Monoclinic Mn5Mo from first principles

This crystal was modelled from V5Mo (C2/m) by replacing V by Mn.

Method
r2SCAN: meta-GGA DFT, gave the structure
PBEsol: plane-wave DFT, relaxed for itself
PET-OMat-S: machine-learned potential, relaxed for itself

Computing times, on virtual CPUs of a shared AMD EPYC server
Method | k-points | One run
r2SCAN | 11×11×10 | 2.5 min on 2 CPUs
PBEsol | 11×11×10 | 86 s on 2 CPUs
r2SCAN+rVV10 | 11×11×10 | 1.8 min on 2 CPUs
PET-OMat-S | n/a | under 1 s on 1 CPU
One run is the wall time to compute the 6-atom cell from scratch, at fixed geometry with those k-points, plus any analysis of its bands, orbitals and charges, which differs between methods.

r2SCAN tends to overstate a metal's moments. The formation energy's elemental references include antiferromagnetic fcc Mn. The density of states is a broadened average over interpolated bands, and can be 20% or more from the value at the Fermi level itself. The spins were started parallel, and another order may lie lower.

Structure
data_Mn5Mo
_symmetry_space_group_name_H-M 'C2/m'
_symmetry_Int_Tables_number 12
_cell_length_a 9.164
_cell_length_b 4.25
_cell_length_c 5.439
_cell_angle_alpha 90
_cell_angle_beta 126.35
_cell_angle_gamma 90
loop_
_atom_site_label
_atom_site_fract_x
_atom_site_fract_y
_atom_site_fract_z
Mn1 0 0 0
Mn2 0.6666 0 0.3175
Mn3 0.3334 0 0.1853
Mo1 0 0 0.5

Properties
Property | r2SCAN | PBEsol | PET-OMat-S
Formation energy (eV/atom) | n/a | 0.113 | 0.083
Spin moment per atom (μB) | n/a | 0.78 | n/a
Volume per atom (Å³) | n/a | 11.45 | 11.96
Bulk modulus (GPa) | n/a | 253 | 147
Density of states at E_F (states/eV per atom) | n/a | 1.58 | n/a
Shear modulus (GPa) | n/a | 84 | 63
Debye temperature from elasticity (K) | n/a | 454 | 393
Highest phonon at Γ (cm⁻¹) | n/a | 300 | 281

The hybrid HISS in a DFT program has no result, as its electronic state failed the program's own checks.

Stability
At 0 K, r2SCAN finds no imaginary vibration at the zone centre. In r2SCAN it is unstable against its elements.